Relaxed structures: ThAgPO

The outermost plane of Th on both faces of a (100) film of ThAgPO was replaced by Zr, Sn or Hf. The film has 16 atoms in its cell. They relaxed, at the in-plane lattice that an earlier step gave it.

A (100) film of ThAgPO, about 8 Å thick (on the ordered crystal's own axes), relaxed in PBEsol:
16
Lattice="3.9502 0 0 0 8.5912 0 0 0 18.9253" pbc="T T F"
O 0 0.279 6.54
Ag 0 4.452 6.467
P 1.975 5.974 6.505
Th 1.975 1.325 6.785
Th 0 7.19 8.321
P 0 2.653 8.443
O 1.975 0.002 8.512
Ag 1.975 4.368 8.489
Ag 0 4.223 10.436
O 0 8.589 10.413
P 1.975 5.939 10.483
Th 1.975 1.401 10.605
Th 0 7.266 12.14
P 0 2.617 12.421
O 1.975 8.312 12.386
Ag 1.975 4.139 12.458

A (100) film of ThAgPO, about 8 Å thick (on the ordered crystal's own axes), with Zr for the outermost Th, relaxed in PBEsol:
16
Lattice="3.9502 0 0 0 8.5912 0 0 0 18.9912" pbc="T T F"
Ag 0 4.39 6.542
P 1.975 5.977 6.529
O 0 0.403 6.732
Zr 1.975 1.208 7.114
Th 0 7.172 8.29
P 0 2.627 8.428
Ag 1.975 4.424 8.54
O 1.975 8.559 8.602
O 0 0.032 10.389
Ag 0 4.167 10.451
P 1.975 5.964 10.563
Th 1.975 1.419 10.701
Zr 0 7.383 11.878
O 1.975 8.188 12.259
Ag 1.975 4.201 12.45
P 0 2.615 12.462

A (100) film of ThAgPO, about 8 Å thick (on the ordered crystal's own axes), with Sn for the outermost Th, relaxed in PBEsol:
16
Lattice="3.9502 0 0 0 8.5912 0 0 0 18.9912" pbc="T T F"
Ag 0 4.447 6.526
P 1.975 5.81 6.506
Sn 1.975 1.098 6.66
O 0 8.546 6.657
P 0 2.715 8.424
Th 0 7.307 8.414
Ag 1.975 4.249 8.505
O 1.975 8.554 8.567
O 0 0.037 10.425
Ag 0 4.342 10.486
Th 1.975 1.284 10.577
P 1.975 5.876 10.568
O 1.975 0.046 12.334
Sn 0 7.493 12.331
P 0 2.781 12.485
Ag 1.975 4.144 12.465

A (100) film of ThAgPO, about 8 Å thick (on the ordered crystal's own axes), with Hf for the outermost Th, relaxed in PBEsol:
16
Lattice="3.9502 0 0 0 8.5912 0 0 0 18.9912" pbc="T T F"
Ag 0 4.392 6.542
P 1.975 5.988 6.522
O 0 0.431 6.731
Hf 1.975 1.21 7.139
Th 0 7.166 8.275
P 0 2.623 8.421
Ag 1.975 4.446 8.543
O 1.975 8.561 8.6
O 0 0.03 10.391
Ag 0 4.146 10.448
P 1.975 5.968 10.571
Th 1.975 1.425 10.716
Hf 0 7.381 11.852
O 1.975 8.16 12.26
Ag 1.975 4.199 12.45
P 0 2.604 12.469
